Relaxed structures: WMo3S2Se6

Biaxial strain was applied to WMo3S2Se6 in the (100) plane. Positive strain is tensile. Indices refer to the conventional cell of the ordered crystal (Cm). The atoms and the rest of the lattice relaxed, so that the only stress is the imposed one.

WMo3S2Se6 (Cm), -1.5% biaxial strain in the (100) plane, relaxed in r2SCAN+D3(BJ):
{"group": "Cm", "cell": {"a": 26.555, "b": 3.217, "c": 5.57, "beta": 101.69}, "sites": [["Mo", "2a", 0.1269, 0.5, 0.953], ["Mo", "2a", 0.1271, 0, 0.4592], ["Mo", "2a", 0.373, 0.5, 0.5421], ["S", "2a", 0.1856, 0, 0.8466], ["S", "2a", 0.3143, 0.5, 0.1529], ["Se", "2a", 0.0613, 0, 0.7263], ["Se", "2a", 0.0626, 0.5, 0.2269], ["Se", "2a", 0.1918, 0.5, 0.3512], ["Se", "2a", 0.308, 0, 0.6484], ["Se", "2a", 0.4376, 0, 0.7734], ["Se", "2a", 0.4387, 0.5, 0.274], ["W", "2a", 0.373, 0, 0.0459]]}

WMo3S2Se6 (Cm), -1.5% biaxial strain in the (100) plane, relaxed in PBE+D3(BJ):
{"group": "Cm", "cell": {"a": 25.979, "b": 3.196, "c": 5.534, "beta": 101.82}, "sites": [["Mo", "2a", 0.1269, 0, 0.4578], ["Mo", "2a", 0.373, 0.5, 0.5411], ["Mo", "2a", 0.3731, 0, 0.0471], ["S", "2a", 0.1876, 0, 0.8481], ["S", "2a", 0.3126, 0.5, 0.152], ["Se", "2a", 0.0589, 0, 0.7235], ["Se", "2a", 0.06, 0.5, 0.2249], ["Se", "2a", 0.1941, 0.5, 0.3534], ["Se", "2a", 0.3062, 0, 0.6474], ["Se", "2a", 0.4397, 0, 0.7753], ["Se", "2a", 0.4409, 0.5, 0.2756], ["W", "2a", 0.127, 0.5, 0.9538]]}

WMo3S2Se6 (Cm), -3% biaxial strain in the (100) plane, relaxed in r2SCAN+D3(BJ):
{"group": "Cm", "cell": {"a": 26.71, "b": 3.168, "c": 5.485, "beta": 101.42}, "sites": [["Mo", "2a", 0.127, 0, 0.4574], ["Mo", "2a", 0.3729, 0.5, 0.5415], ["Mo", "2a", 0.3731, 0, 0.0468], ["S", "2a", 0.1859, 0, 0.8467], ["S", "2a", 0.3142, 0.5, 0.1535], ["Se", "2a", 0.0611, 0, 0.7255], ["Se", "2a", 0.0621, 0.5, 0.2265], ["Se", "2a", 0.1923, 0.5, 0.3517], ["Se", "2a", 0.3079, 0, 0.6488], ["Se", "2a", 0.4377, 0, 0.7735], ["Se", "2a", 0.4389, 0.5, 0.274], ["W", "2a", 0.127, 0.5, 0.9542]]}

WMo3S2Se6 (Cm), -3% biaxial strain in the (100) plane, relaxed in PBE+D3(BJ):
{"group": "Cm", "cell": {"a": 26.116, "b": 3.147, "c": 5.45, "beta": 101.55}, "sites": [["Mo", "2a", 0.1269, 0.5, 0.9532], ["Mo", "2a", 0.127, 0, 0.4584], ["Mo", "2a", 0.3731, 0.5, 0.5427], ["S", "2a", 0.1877, 0, 0.848], ["S", "2a", 0.3121, 0.5, 0.1521], ["Se", "2a", 0.0588, 0, 0.7241], ["Se", "2a", 0.0599, 0.5, 0.2245], ["Se", "2a", 0.1942, 0.5, 0.3526], ["Se", "2a", 0.3056, 0, 0.6463], ["Se", "2a", 0.4404, 0, 0.7752], ["Se", "2a", 0.4414, 0.5, 0.2769], ["W", "2a", 0.373, 0, 0.046]]}

WMo3S2Se6 (Cm), -4.5% biaxial strain in the (100) plane, relaxed in r2SCAN+D3(BJ):
{"group": "Cm", "cell": {"a": 26.871, "b": 3.119, "c": 5.4, "beta": 101.17}, "sites": [["Mo", "2a", 0.1269, 0.5, 0.9534], ["Mo", "2a", 0.1271, 0, 0.4578], ["Mo", "2a", 0.373, 0.5, 0.5433], ["S", "2a", 0.1861, 0, 0.8464], ["S", "2a", 0.3138, 0.5, 0.1536], ["Se", "2a", 0.0609, 0, 0.7255], ["Se", "2a", 0.0619, 0.5, 0.2261], ["Se", "2a", 0.1924, 0.5, 0.3511], ["Se", "2a", 0.3074, 0, 0.6481], ["Se", "2a", 0.4383, 0, 0.7739], ["Se", "2a", 0.4391, 0.5, 0.2752], ["W", "2a", 0.373, 0, 0.0457]]}

WMo3S2Se6 (Cm), -4.5% biaxial strain in the (100) plane, relaxed in PBE+D3(BJ):
{"group": "Cm", "cell": {"a": 26.267, "b": 3.099, "c": 5.366, "beta": 101.32}, "sites": [["Mo", "2a", 0.1269, 0.5, 0.9535], ["Mo", "2a", 0.127, 0, 0.4579], ["Mo", "2a", 0.3731, 0.5, 0.5432], ["S", "2a", 0.188, 0, 0.8483], ["S", "2a", 0.3118, 0.5, 0.152], ["Se", "2a", 0.0586, 0, 0.7236], ["Se", "2a", 0.0595, 0.5, 0.224], ["Se", "2a", 0.1945, 0.5, 0.3529], ["Se", "2a", 0.3052, 0, 0.6458], ["Se", "2a", 0.4408, 0, 0.7756], ["Se", "2a", 0.4416, 0.5, 0.2776], ["W", "2a", 0.373, 0, 0.0457]]}

WMo3S2Se6 (Cm), -4.5% biaxial strain in the (100) plane, other dimensions held, relaxed in r2SCAN+D3(BJ):
{"group": "Cm", "cell": {"a": 26.356, "b": 3.119, "c": 5.4, "beta": 101.42}, "sites": [["Mo", "2a", 0.127, 0.5, 0.9539], ["Mo", "2a", 0.1271, 0, 0.4586], ["Mo", "2a", 0.373, 0.5, 0.5425], ["S", "2a", 0.1873, 0, 0.8484], ["S", "2a", 0.3126, 0.5, 0.1516], ["Se", "2a", 0.0598, 0, 0.7249], ["Se", "2a", 0.0608, 0.5, 0.2253], ["Se", "2a", 0.1936, 0.5, 0.3529], ["Se", "2a", 0.3062, 0, 0.6463], ["Se", "2a", 0.4394, 0, 0.7746], ["Se", "2a", 0.4403, 0.5, 0.2759], ["W", "2a", 0.3729, 0, 0.0452]]}

WMo3S2Se6 (Cm), -4.5% biaxial strain in the (100) plane, other dimensions held, relaxed in PBE+D3(BJ):
{"group": "Cm", "cell": {"a": 25.802, "b": 3.099, "c": 5.366, "beta": 101.57}, "sites": [["Mo", "2a", 0.127, 0.5, 0.9538], ["Mo", "2a", 0.1271, 0, 0.4585], ["Mo", "2a", 0.373, 0.5, 0.5425], ["S", "2a", 0.1892, 0, 0.8502], ["S", "2a", 0.3106, 0.5, 0.1501], ["Se", "2a", 0.0576, 0, 0.7228], ["Se", "2a", 0.0585, 0.5, 0.2231], ["Se", "2a", 0.1956, 0.5, 0.3545], ["Se", "2a", 0.3041, 0, 0.6442], ["Se", "2a", 0.4418, 0, 0.7765], ["Se", "2a", 0.4427, 0.5, 0.2784], ["W", "2a", 0.3729, 0, 0.0454]]}
